Relaxed structures: GaSe

Biaxial strain was applied to GaSe in the (10-10) plane. Positive strain is tensile. The atoms and the rest of the lattice relaxed, so that the only stress is the imposed one.

GaSe (P63/mmc), relaxed in HSE06+D3 (VASP):
{"group": "P6_3/mmc", "cell": {"a": 3.758, "c": 16.375}, "sites": [["Ga", "4f", "1/3", "2/3", 0.1753], ["Se", "4f", "1/3", "2/3", 0.6048]]}

GaSe (P63/mmc), relaxed in PBEsol+D3(BJ) (VASP):
{"group": "P6_3/mmc", "cell": {"a": 3.706, "c": 15.493}, "sites": [["Ga", "4f", "1/3", "2/3", 0.1722], ["Se", "4f", "1/3", "2/3", 0.596]]}

GaSe (P63/mmc), -1% biaxial strain in the (10-10) plane, relaxed in HSE06+D3 (VASP):
{"group": "Cmcm", "cell": {"a": 3.722, "b": 6.537, "c": 16.237}, "sites": [["Ga", "8f", 0, 0.3317, 0.6747], ["Se", "8f", 0, 0.3363, 0.1035]]}

GaSe (P63/mmc), -1% biaxial strain in the (10-10) plane, relaxed in rVV10 (our DFT code):
{"group": "Cmcm", "cell": {"a": 3.805, "b": 6.684, "c": 15.941}, "sites": [["Ga", "8f", 0, 0.3325, 0.6725], ["Se", "8f", 0, 0.3355, 0.0984]]}

GaSe (P63/mmc), -1% biaxial strain in the (10-10) plane, relaxed in r2SCAN+D3(BJ) (our DFT code):
{"group": "Cmcm", "cell": {"a": 3.716, "b": 6.525, "c": 15.957}, "sites": [["Ga", "8f", 0, 0.3323, 0.674], ["Se", "8f", 0, 0.3358, 0.1015]]}

GaSe (P63/mmc), +1% biaxial strain in the (10-10) plane, relaxed in HSE06+D3 (VASP):
{"group": "Cmcm", "cell": {"a": 3.798, "b": 6.492, "c": 16.565}, "sites": [["Ga", "8f", 0, 0.3319, 0.676], ["Se", "8f", 0, 0.3335, 0.1067]]}

GaSe (P63/mmc), +1% biaxial strain in the (10-10) plane, relaxed in rVV10 (our DFT code):
{"group": "Cmcm", "cell": {"a": 3.882, "b": 6.631, "c": 16.263}, "sites": [["Ga", "8f", 0, 0.3359, 0.6736], ["Se", "8f", 0, 0.3294, 0.1012]]}

GaSe (P63/mmc), +1% biaxial strain in the (10-10) plane, relaxed in r2SCAN+D3(BJ) (our DFT code):
{"group": "Cmcm", "cell": {"a": 3.791, "b": 6.48, "c": 16.28}, "sites": [["Ga", "8f", 0, 0.3337, 0.6752], ["Se", "8f", 0, 0.3317, 0.1045]]}

GaSe (P63/mmc), +2% biaxial strain in the (10-10) plane, relaxed in HSE06+D3 (VASP):
{"group": "Cmcm", "cell": {"a": 3.835, "b": 6.476, "c": 16.729}, "sites": [["Ga", "8f", 0, 0.337, 0.6766], ["Se", "8f", 0, 0.3272, 0.1083]]}

GaSe (P63/mmc), +2% biaxial strain in the (10-10) plane, relaxed in rVV10 (our DFT code):
{"group": "Cmcm", "cell": {"a": 3.92, "b": 6.607, "c": 16.424}, "sites": [["Ga", "8f", 0, 0.3372, 0.6742], ["Se", "8f", 0, 0.3269, 0.1026]]}

GaSe (P63/mmc), +2% biaxial strain in the (10-10) plane, relaxed in r2SCAN+D3(BJ) (our DFT code):
{"group": "Cmcm", "cell": {"a": 3.829, "b": 6.459, "c": 16.441}, "sites": [["Ga", "8f", 0, 0.3365, 0.6759], ["Se", "8f", 0, 0.3276, 0.1061]]}

GaSe (P63/mmc), +2% biaxial strain in the (10-10) plane, relaxed in PBEsol+D3(BJ) (VASP):
{"group": "Cmcm", "cell": {"a": 3.779, "b": 6.367, "c": 15.797}, "sites": [["Ga", "8f", 0, 0.3356, 0.6733], ["Se", "8f", 0, 0.328, 0.0988]]}

GaSe (P63/mmc), +2% biaxial strain in the (10-10) plane, other dimensions held, relaxed in HSE06+D3 (VASP):
{"group": "Cmcm", "cell": {"a": 3.835, "b": 6.513, "c": 16.729}, "sites": [["Ga", "8f", 0, 0.3394, 0.6767], ["Se", "8f", 0, 0.3254, 0.1086]]}

GaSe (P63/mmc), +2% biaxial strain in the (10-10) plane, other dimensions held, relaxed in rVV10 (our DFT code):
{"group": "Cmcm", "cell": {"a": 3.92, "b": 6.657, "c": 16.424}, "sites": [["Ga", "8f", 0, 0.3351, 0.6742], ["Se", "8f", 0, 0.3298, 0.1029]]}
